Relaxed structures: Gd2In

In Gd2In, every Gd atom was replaced by Cu or La. Each began in the structure of Gd2In, and the atoms and the lattice relaxed within its symmetry.

Cu2In (P63/mmc), unstable to distortion according to a learned potential, relaxed in PBEsol (VASP):
{"group": "P6_3/mmc", "cell": {"a": 4.387, "c": 5.286}, "sites": [["Cu", "2a", 0, 0, 0], ["Cu", "2d", "1/3", "2/3", 0.75], ["In", "2c", "1/3", "2/3", 0.25]]}

La2In (P63/mmc), unstable to distortion according to a learned potential, relaxed in PBEsol (VASP):
{"group": "P6_3/mmc", "cell": {"a": 5.542, "c": 6.98}, "sites": [["In", "2c", "1/3", "2/3", 0.25], ["La", "2a", 0, 0, 0], ["La", "2d", "1/3", "2/3", 0.75]]}

La2In (P63/mmc), held on the lattice of Gd2In, relaxed in PBEsol (VASP):
{"group": "P6_3/mmc", "cell": {"a": 5.357, "c": 6.661}, "sites": [["In", "2c", "1/3", "2/3", 0.25], ["La", "2a", 0, 0, 0], ["La", "2d", "1/3", "2/3", 0.75]]}
